Relaxed structures: InGa2AlAs4

In InGa2AlAs4, one As atom in 16 was replaced by Si, S or Sb. All runs used one cell of 32 atoms, in which the atoms and the lattice relaxed.

InGa2AlAs4 (I-42m), relaxed in r2SCAN (our DFT code):
{"group": "I-42m", "cell": {"a": 5.78, "c": 11.545}, "sites": [["Al", "2a", 0, 0, 0], ["As", "8i", 0.2374, 0.2374, 0.8702], ["Ga", "4d", 0, 0.5, 0.25], ["In", "2b", 0, 0, 0.5]]}

InGa2AlAs4 (I-42m), relaxed in PBEsol (our DFT code):
{"group": "I-42m", "cell": {"a": 5.77, "c": 11.521}, "sites": [["Al", "2a", 0, 0, 0], ["As", "8i", 0.2378, 0.2378, 0.8701], ["Ga", "4d", 0, 0.5, 0.25], ["In", "2b", 0, 0, 0.5]]}

InGa2AlAs4 (I-42m), relaxed in r2SCAN+D3(BJ)-ATM (our DFT code):
{"group": "I-42m", "cell": {"a": 5.758, "c": 11.503}, "sites": [["Al", "2a", 0, 0, 0], ["As", "8i", 0.2373, 0.2373, 0.8701], ["Ga", "4d", 0, 0.5, 0.25], ["In", "2b", 0, 0, 0.5]]}

InGa2AlAs4 (I-42m), relaxed in HSE06 (our DFT code):
{"group": "I-42m", "cell": {"a": 5.785, "c": 11.578}, "sites": [["Al", "2a", 0, 0, 0], ["As", "8i", 0.2377, 0.2377, 0.8704], ["Ga", "4d", 0, 0.5, 0.25], ["In", "2b", 0, 0, 0.5]]}

InGa2AlAs4 (I-42m), relaxed in LDA (CP2K):
{"group": "I-42m", "cell": {"a": 5.73, "c": 11.441}, "sites": [["Al", "2a", 0, 0, 0], ["As", "8i", 0.2374, 0.2374, 0.8702], ["Ga", "4d", 0, 0.5, 0.25], ["In", "2b", 0, 0, 0.5]]}

Si substituting for As in InGa2AlAs4 (I-42m), 1 in 16, relaxed in r2SCAN (our DFT code):
32
Lattice="5.7746 -5.7746 0 -5.7356 -5.7356 -0.0015 0.018 -5.7566 -11.6361" pbc="T T T"
In -2.845 -8.619 -11.61
Al 0.011 -5.763 -11.623
As 1.393 -12.875 -10.134
As -1.326 -10.156 -10.134
As 4.416 -10.153 -10.128
As 1.396 -7.133 -10.128
Ga 0.082 -14.418 -8.698
Ga -2.869 -11.467 -8.698
Ga 2.909 -11.523 -8.732
Ga 0.027 -8.64 -8.732
As -1.474 -13.023 -7.361
Si -4.187 -9.962 -7.374
As 1.542 -10.007 -7.333
As -1.499 -7.274 -7.333
In 0.024 -11.525 -5.839
Al -2.87 -8.644 -5.761
Al 2.911 -8.638 -5.827
In 0.069 -5.705 -5.838
As -1.457 -10.003 -4.297
As 1.525 -7.277 -4.317
As -4.228 -7.231 -4.297
As -1.502 -4.25 -4.317
Ga 0.039 -8.638 -2.892
Ga 2.899 -5.777 -2.915
Ga -2.863 -5.736 -2.892
Ga -0.002 -2.876 -2.915
As 1.405 -10.145 -1.489
As -1.346 -7.12 -1.516
As 4.408 -7.141 -1.51
As 1.381 -4.394 -1.54
Al 0.026 -5.748 -0.017
In 2.878 -2.897 -0.003

Si substituting for As in InGa2AlAs4 (I-42m), 1 in 16, relaxed in PBEsol (our DFT code):
32
Lattice="5.7648 -5.7648 0 -5.7199 -5.7199 -0.0015 0.021 -5.7439 -11.6148" pbc="T T T"
In -2.833 -8.598 -11.585
Al 0.014 -5.751 -11.599
As 1.398 -12.85 -10.114
As -1.32 -10.132 -10.114
As 4.41 -10.129 -10.107
As 1.401 -7.12 -10.107
Ga 0.089 -14.386 -8.68
Ga 2.91 -11.5 -8.714
Ga -2.857 -11.44 -8.68
Ga 0.03 -8.62 -8.714
As -1.463 -12.992 -7.352
Si -4.174 -9.939 -7.362
As 1.542 -9.988 -7.321
As -1.489 -7.254 -7.318
In 0.03 -11.5 -5.83
Al -2.861 -8.626 -5.751
Al 2.91 -8.62 -5.816
In 0.073 -5.692 -5.83
As -1.445 -9.983 -4.29
As 1.521 -7.259 -4.311
As -4.218 -7.209 -4.29
As -1.494 -4.244 -4.311
Ga 0.044 -8.619 -2.885
Ga 2.896 -5.767 -2.911
Ga -2.854 -5.721 -2.885
Ga -0.002 -2.869 -2.911
As 1.409 -10.12 -1.485
As -1.342 -7.107 -1.515
As 4.4 -7.13 -1.509
As 1.382 -4.382 -1.542
Al 0.03 -5.734 -0.018
In 2.871 -2.893 -0.002

Si substituting for As in InGa2AlAs4 (I-42m), 1 in 16, relaxed in r2SCAN+D3(BJ)-ATM (our DFT code):
32
Lattice="5.7528 -5.7528 0 -5.7106 -5.7106 -0.0013 0.0198 -5.733 -11.5953" pbc="T T T"
In -2.83 -8.583 -11.568
Al 0.013 -5.74 -11.582
As 1.391 -12.822 -10.099
As -1.316 -10.115 -10.099
As 4.402 -10.113 -10.093
As 1.392 -7.104 -10.093
Ga 0.086 -14.359 -8.668
Ga 2.901 -11.476 -8.701
Ga -2.853 -11.42 -8.668
Ga 0.029 -8.605 -8.701
As -1.465 -12.971 -7.337
As 1.539 -9.967 -7.308
Si -4.166 -9.919 -7.35
As -1.492 -7.244 -7.307
In 0.028 -11.478 -5.819
Al 2.902 -8.604 -5.806
In 0.071 -5.682 -5.817
Al -2.856 -8.609 -5.738
As -1.447 -9.962 -4.281
As -4.21 -7.2 -4.281
As 1.521 -7.248 -4.302
As -1.495 -4.232 -4.302
Ga 0.041 -8.602 -2.881
Ga 2.889 -5.755 -2.904
Ga -2.85 -5.711 -2.881
Ga -0.002 -2.864 -2.904
As 1.402 -10.104 -1.484
As -1.338 -7.091 -1.511
As 4.393 -7.113 -1.505
As 1.376 -4.377 -1.536
Al 0.028 -5.725 -0.017
In 2.867 -2.886 -0.002

S substituting for As in InGa2AlAs4 (I-42m), 1 in 16, relaxed in r2SCAN (our DFT code):
32
Lattice="5.8258 -5.8258 0 -5.778 -5.778 0.0062 0.0301 -5.7957 -11.4873" pbc="T T T"
Al 0.048 -11.604 -11.466
In -2.818 -14.47 -11.446
As 1.444 -12.997 -9.994
As -1.345 -10.208 -9.994
As 4.5 -10.241 -9.983
As 1.411 -7.152 -9.983
Ga 0.044 -14.462 -8.584
Ga -2.811 -11.607 -8.584
Ga 2.95 -11.603 -8.625
Ga 0.049 -8.701 -8.625
As -1.505 -7.331 -7.263
As -1.457 -13.109 -7.193
S -4.225 -10.051 -7.214
As 1.569 -10.082 -7.243
Al -2.891 -8.717 -5.776
In 0.067 -11.585 -5.718
Al 2.934 -8.717 -5.744
In -0.005 -5.831 -5.717
As -1.508 -10.072 -4.275
As -4.246 -7.334 -4.275
As 1.568 -7.318 -4.26
As -1.492 -4.258 -4.26
Ga 0.015 -8.688 -2.887
Ga -2.862 -5.811 -2.887
Ga 2.926 -5.799 -2.848
Ga 0.026 -2.9 -2.848
As 1.415 -10.237 -1.537
As -1.346 -7.172 -1.488
As 4.456 -7.196 -1.491
As 1.403 -4.423 -1.459
Al 0.059 -11.593 -0.005
In 2.924 -8.728 -0.019

S substituting for As in InGa2AlAs4 (I-42m), 1 in 16, relaxed in PBEsol (our DFT code):
32
Lattice="5.7928 -5.7928 0 -5.7822 -5.7822 0.006 0.0114 -5.7814 -11.4851" pbc="T T T"
Al 0.006 -11.579 -11.46
In -2.855 -14.44 -11.448
As 1.408 -12.964 -9.987
As -1.379 -10.177 -9.987
As 4.452 -10.202 -9.977
As 1.383 -7.134 -9.977
Ga 0 -14.43 -8.601
Ga -2.845 -11.586 -8.601
Ga 2.906 -11.564 -8.621
Ga 0.021 -8.679 -8.621
As -1.523 -7.316 -7.258
As -1.492 -13.078 -7.187
As 1.531 -10.055 -7.236
S -4.252 -10.045 -7.219
Al -2.915 -8.708 -5.78
In 0.03 -11.555 -5.717
Al 2.899 -8.686 -5.74
In -0.021 -5.813 -5.721
As -1.537 -10.056 -4.267
As -4.263 -7.33 -4.267
As 1.541 -7.289 -4.251
As -1.497 -4.252 -4.251
Ga -0.013 -8.666 -2.895
Ga -2.873 -5.806 -2.895
Ga 2.899 -5.774 -2.846
Ga 0.019 -2.894 -2.846
As 1.38 -10.206 -1.539
As -1.367 -7.16 -1.488
As 4.42 -7.165 -1.487
As 1.386 -4.406 -1.447
Al 0.024 -11.562 -0.011
In 2.888 -8.698 -0.03

S substituting for As in InGa2AlAs4 (I-42m), 1 in 16, relaxed in r2SCAN+D3(BJ)-ATM (our DFT code):
32
Lattice="5.8043 -5.8043 0 -5.7562 -5.7562 0.0062 0.0303 -5.774 -11.4357" pbc="T T T"
In -2.806 -14.414 -11.392
Al 0.047 -11.561 -11.413
As 1.438 -12.949 -9.948
As -1.341 -10.17 -9.948
As 4.486 -10.202 -9.937
As 1.407 -7.122 -9.937
Ga 2.94 -11.559 -8.587
Ga 0.049 -8.668 -8.587
Ga 0.046 -14.409 -8.542
Ga -2.8 -11.563 -8.542
As -1.451 -13.06 -7.161
S -4.21 -10.014 -7.185
As 1.564 -10.044 -7.212
As -1.5 -7.304 -7.232
Al -2.881 -8.685 -5.752
In 0.067 -11.542 -5.692
Al 2.924 -8.685 -5.718
In -0.005 -5.809 -5.693
As -1.503 -10.034 -4.256
As -4.23 -7.307 -4.256
As 1.563 -7.29 -4.241
As -1.485 -4.242 -4.241
Ga 0.014 -8.655 -2.876
Ga -2.85 -5.79 -2.876
Ga 2.915 -5.777 -2.833
Ga 0.027 -2.889 -2.833
As 1.409 -10.199 -1.534
As 4.439 -7.169 -1.484
As -1.34 -7.145 -1.482
As 1.398 -4.406 -1.45
Al 0.06 -11.549 -0.006
In 2.912 -8.696 -0.019

Sb substituting for As in InGa2AlAs4 (I-42m), 1 in 16, relaxed in r2SCAN (our DFT code):
32
Lattice="5.8122 -5.8122 0 -5.8093 -5.8093 -0.0056 -0.0042 -5.8164 -11.6022" pbc="T T T"
In -2.899 -8.712 -11.585
Al -0.013 -5.826 -11.591
As 1.375 -12.976 -10.125
As -1.352 -10.25 -10.125
As 4.394 -10.248 -10.127
As 1.376 -7.23 -10.127
Ga -0.069 -14.477 -8.785
Ga -2.852 -11.693 -8.785
Ga 2.896 -11.621 -8.702
Ga 0.004 -8.728 -8.702
As -1.531 -13.155 -7.32
Sb -4.287 -10.1 -7.306
As 1.524 -10.1 -7.31
As -1.526 -7.338 -7.315
In 0 -11.625 -5.818
Al 2.898 -8.727 -5.807
Al -2.831 -8.643 -5.709
In -0.065 -5.877 -5.719
As -1.484 -10.099 -4.27
As 1.531 -7.368 -4.274
As -4.286 -7.296 -4.27
As -1.556 -4.281 -4.274
Ga 0.025 -8.733 -2.863
Ga -2.921 -5.787 -2.863
Ga 2.914 -5.82 -2.913
Ga -0.008 -2.898 -2.913
As 1.377 -4.435 -1.559
As 1.385 -10.239 -1.455
As -1.378 -7.19 -1.511
As 4.432 -7.193 -1.507
Al 0.017 -5.795 -0.041
In 2.886 -2.926 -0.047

Sb substituting for As in InGa2AlAs4 (I-42m), 1 in 16, relaxed in PBEsol (our DFT code):
32
Lattice="5.8015 -5.8015 0 -5.7984 -5.7984 -0.0053 -0.0037 -5.8053 -11.5759" pbc="T T T"
In -2.892 -8.694 -11.557
Al -0.014 -5.815 -11.564
As 1.375 -12.953 -10.1
As -1.35 -10.228 -10.1
As 4.384 -10.227 -10.102
As 1.376 -7.219 -10.102
Ga -0.067 -14.449 -8.765
Ga -2.846 -11.67 -8.765
Ga 2.891 -11.599 -8.682
Ga 0.004 -8.712 -8.682
As -1.525 -13.128 -7.303
Sb -4.279 -10.081 -7.288
As 1.519 -10.084 -7.294
As -1.521 -7.322 -7.302
In 0 -11.603 -5.806
Al 2.893 -8.71 -5.794
Al -2.824 -8.625 -5.694
In -0.065 -5.867 -5.707
As -1.477 -10.083 -4.259
As 1.526 -7.352 -4.264
As -4.282 -7.279 -4.259
As -1.551 -4.276 -4.264
Ga 0.026 -8.718 -2.855
Ga -2.916 -5.776 -2.855
Ga 2.909 -5.81 -2.908
Ga -0.008 -2.893 -2.908
As 1.377 -4.425 -1.559
As -1.378 -7.18 -1.509
As 4.421 -7.182 -1.505
As 1.386 -10.217 -1.449
Al 0.017 -5.784 -0.042
In 2.88 -2.922 -0.047

Sb substituting for As in InGa2AlAs4 (I-42m), 1 in 16, relaxed in r2SCAN+D3(BJ)-ATM (our DFT code):
32
Lattice="5.7899 -5.7899 0 -5.7869 -5.7869 -0.0055 -0.0041 -5.794 -11.5589" pbc="T T T"
In -2.887 -8.677 -11.541
Al -0.014 -5.804 -11.548
As 1.37 -12.925 -10.087
As -1.345 -10.21 -10.087
As 4.377 -10.209 -10.089
As 1.37 -7.203 -10.089
Ga -0.068 -14.421 -8.753
Ga -2.841 -11.648 -8.753
Ga 2.885 -11.576 -8.67
Ga 0.004 -8.695 -8.67
As -1.525 -13.105 -7.293
Sb -4.271 -10.061 -7.278
As 1.518 -10.062 -7.283
As -1.52 -7.31 -7.29
In 0 -11.58 -5.797
Al 2.887 -8.693 -5.786
Al -2.819 -8.609 -5.687
In -0.065 -5.855 -5.697
As -1.477 -10.06 -4.254
As -4.27 -7.267 -4.254
As 1.526 -7.34 -4.257
As -1.551 -4.264 -4.257
Ga 0.026 -8.7 -2.851
Ga -2.91 -5.764 -2.851
Ga 2.903 -5.798 -2.904
Ga -0.008 -2.887 -2.904
As 1.371 -4.419 -1.555
As -1.373 -7.162 -1.506
As 4.415 -7.165 -1.502
As 1.38 -10.2 -1.448
Al 0.017 -5.773 -0.041
In 2.875 -2.915 -0.048

Sb substituting for As in InGa2AlAs4 (I-42m), 1 in 16, relaxed in HSE06 (our DFT code):
32
Lattice="5.8163 -5.8163 0 -5.8134 -5.8134 -0.0054 -0.0041 -5.8204 -11.6346" pbc="T T T"
In -2.902 -8.718 -11.618
Al -0.013 -5.829 -11.624
As 1.378 -12.987 -10.155
As -1.355 -10.255 -10.155
As 4.396 -10.254 -10.157
As 1.379 -7.236 -10.157
Ga -0.068 -14.487 -8.808
Ga -2.855 -11.7 -8.808
Ga 2.898 -11.629 -8.726
Ga 0.003 -8.734 -8.726
As -1.529 -13.162 -7.337
Sb -4.291 -10.107 -7.324
As 1.524 -10.109 -7.328
As -1.525 -7.341 -7.331
In 0 -11.632 -5.834
Al 2.9 -8.732 -5.823
Al -2.835 -8.651 -5.727
In -0.063 -5.879 -5.737
As -1.484 -10.108 -4.286
As 1.53 -7.371 -4.289
As -4.291 -7.3 -4.286
As -1.554 -4.286 -4.289
Ga 0.024 -8.739 -2.872
Ga -2.923 -5.792 -2.872
Ga 2.916 -5.824 -2.921
Ga -0.008 -2.9 -2.921
As 1.38 -4.437 -1.559
As 1.388 -10.245 -1.458
As -1.381 -7.197 -1.512
As 4.433 -7.199 -1.508
Al 0.017 -5.8 -0.039
In 2.889 -2.928 -0.046

Sb substituting for As in InGa2AlAs4 (I-42m), 1 in 16, relaxed in LDA (CP2K):
32
Lattice="5.7604 -5.7604 0 -5.7578 -5.7578 -0.0049 -0.0037 -5.7641 -11.4931" pbc="T T T"
In -2.873 -8.633 -11.475
Al -0.013 -5.774 -11.482
As 1.364 -12.86 -10.029
As -1.339 -10.157 -10.029
As 4.356 -10.156 -10.031
As 1.365 -7.165 -10.031
Ga -0.064 -14.349 -8.7
Ga -2.828 -11.585 -8.7
Ga 2.871 -11.516 -8.62
Ga 0.004 -8.649 -8.62
As -1.516 -13.037 -7.249
Sb -4.249 -10.009 -7.234
As 1.51 -10.01 -7.24
As -1.512 -7.273 -7.246
In 0 -11.521 -5.764
Al 2.873 -8.648 -5.752
Al -2.807 -8.568 -5.658
In -0.063 -5.824 -5.668
As -1.471 -10.01 -4.232
As 1.516 -7.302 -4.235
As -4.249 -7.231 -4.232
As -1.541 -4.244 -4.235
Ga 2.888 -5.769 -2.888
Ga -0.008 -2.872 -2.888
Ga 0.024 -8.656 -2.835
Ga -2.896 -5.737 -2.835
As -1.367 -7.127 -1.495
As 4.392 -7.129 -1.492
As 1.365 -4.395 -1.545
As 1.373 -10.147 -1.439
Al 0.017 -5.743 -0.04
In 2.86 -2.9 -0.046
